Relaxed structures: HfPt2Ni

In HfPt2Ni, every Ni atom was replaced by Cu or Au. Each began in the structure of HfPt2Ni, and the atoms and the lattice relaxed within its symmetry.

HfPt2Ni (P4/mmm), relaxed in GAM (VASP):
{"group": "P4/mmm", "cell": {"a": 3.97, "c": 3.913}, "sites": [["Hf", "1a", 0, 0, 0], ["Ni", "1c", 0.5, 0.5, 0], ["Pt", "2e", 0, 0.5, 0.5]]}

HfPt2Ni (P4/mmm), relaxed in optB88-vdW (VASP):
{"group": "P4/mmm", "cell": {"a": 3.965, "c": 3.904}, "sites": [["Hf", "1a", 0, 0, 0], ["Ni", "1c", 0.5, 0.5, 0], ["Pt", "2e", 0, 0.5, 0.5]]}

HfPt2Ni (P4/mmm), relaxed in LDA (SIESTA):
{"group": "P4/mmm", "cell": {"a": 3.877, "c": 3.835}, "sites": [["Hf", "1a", 0, 0, 0], ["Ni", "1c", 0.5, 0.5, 0], ["Pt", "2e", 0, 0.5, 0.5]]}

HfPt2Cu (P4/mmm), relaxed in PBEsol (our DFT code):
{"group": "P4/mmm", "cell": {"a": 3.995, "c": 3.828}, "sites": [["Cu", "1c", 0.5, 0.5, 0], ["Hf", "1a", 0, 0, 0], ["Pt", "2e", 0, 0.5, 0.5]]}

HfPt2Cu (P4/mmm), relaxed in GAM (VASP):
{"group": "P4/mmm", "cell": {"a": 4.069, "c": 3.874}, "sites": [["Cu", "1c", 0.5, 0.5, 0], ["Hf", "1a", 0, 0, 0], ["Pt", "2e", 0, 0.5, 0.5]]}

HfPt2Cu (P4/mmm), relaxed in optB88-vdW (VASP):
{"group": "P4/mmm", "cell": {"a": 4.056, "c": 3.854}, "sites": [["Cu", "1c", 0.5, 0.5, 0], ["Hf", "1a", 0, 0, 0], ["Pt", "2e", 0, 0.5, 0.5]]}

HfPt2Cu (P4/mmm), relaxed in HSE06 (our DFT code):
{"group": "P4/mmm", "cell": {"a": 4.041, "c": 3.819}, "sites": [["Cu", "1c", 0.5, 0.5, 0], ["Hf", "1a", 0, 0, 0], ["Pt", "2e", 0, 0.5, 0.5]]}

HfPt2Cu (P4/mmm), relaxed in LDA (SIESTA):
{"group": "P4/mmm", "cell": {"a": 3.964, "c": 3.783}, "sites": [["Cu", "1c", 0.5, 0.5, 0], ["Hf", "1a", 0, 0, 0], ["Pt", "2e", 0, 0.5, 0.5]]}

HfPt2Au (P4/mmm), relaxed in PBEsol (our DFT code):
{"group": "P4/mmm", "cell": {"a": 4.072, "c": 3.987}, "sites": [["Au", "1c", 0.5, 0.5, 0], ["Hf", "1a", 0, 0, 0], ["Pt", "2e", 0, 0.5, 0.5]]}

HfPt2Au (P4/mmm), relaxed in GAM (VASP):
{"group": "P4/mmm", "cell": {"a": 4.144, "c": 4.047}, "sites": [["Au", "1c", 0.5, 0.5, 0], ["Hf", "1a", 0, 0, 0], ["Pt", "2e", 0, 0.5, 0.5]]}

HfPt2Au (P4/mmm), relaxed in optB88-vdW (VASP):
{"group": "P4/mmm", "cell": {"a": 4.122, "c": 4.042}, "sites": [["Au", "1c", 0.5, 0.5, 0], ["Hf", "1a", 0, 0, 0], ["Pt", "2e", 0, 0.5, 0.5]]}

HfPt2Au (P4/mmm), relaxed in HSE06 (our DFT code):
{"group": "P4/mmm", "cell": {"a": 4.101, "c": 3.999}, "sites": [["Au", "1c", 0.5, 0.5, 0], ["Hf", "1a", 0, 0, 0], ["Pt", "2e", 0, 0.5, 0.5]]}

HfPt2Au (P4/mmm), relaxed in LDA (SIESTA):
{"group": "P4/mmm", "cell": {"a": 4.044, "c": 3.945}, "sites": [["Au", "1c", 0.5, 0.5, 0], ["Hf", "1a", 0, 0, 0], ["Pt", "2e", 0, 0.5, 0.5]]}

HfPt2Au (P4/mmm), held on the lattice of HfPt2Ni, relaxed in r2SCAN (our DFT code):
{"group": "P4/mmm", "cell": {"a": 3.936, "c": 3.881}, "sites": [["Au", "1c", 0.5, 0.5, 0], ["Hf", "1a", 0, 0, 0], ["Pt", "2e", 0, 0.5, 0.5]]}

HfPt2Au (P4/mmm), held on the lattice of HfPt2Ni, relaxed in PBEsol (our DFT code):
{"group": "P4/mmm", "cell": {"a": 3.911, "c": 3.87}, "sites": [["Au", "1c", 0.5, 0.5, 0], ["Hf", "1a", 0, 0, 0], ["Pt", "2e", 0, 0.5, 0.5]]}

HfPt2Au (P4/mmm), held on the lattice of HfPt2Ni, relaxed in GAM (VASP):
{"group": "P4/mmm", "cell": {"a": 3.97, "c": 3.913}, "sites": [["Au", "1c", 0.5, 0.5, 0], ["Hf", "1a", 0, 0, 0], ["Pt", "2e", 0, 0.5, 0.5]]}

HfPt2Au (P4/mmm), held on the lattice of HfPt2Ni, relaxed in optB88-vdW (VASP):
{"group": "P4/mmm", "cell": {"a": 3.965, "c": 3.904}, "sites": [["Au", "1c", 0.5, 0.5, 0], ["Hf", "1a", 0, 0, 0], ["Pt", "2e", 0, 0.5, 0.5]]}

HfPt2Au (P4/mmm), held on the lattice of HfPt2Ni, relaxed in HSE06 (our DFT code):
{"group": "P4/mmm", "cell": {"a": 3.931, "c": 3.882}, "sites": [["Au", "1c", 0.5, 0.5, 0], ["Hf", "1a", 0, 0, 0], ["Pt", "2e", 0, 0.5, 0.5]]}

HfPt2Au (P4/mmm), held on the lattice of HfPt2Ni, relaxed in LDA (SIESTA):
{"group": "P4/mmm", "cell": {"a": 3.877, "c": 3.835}, "sites": [["Au", "1c", 0.5, 0.5, 0], ["Hf", "1a", 0, 0, 0], ["Pt", "2e", 0, 0.5, 0.5]]}
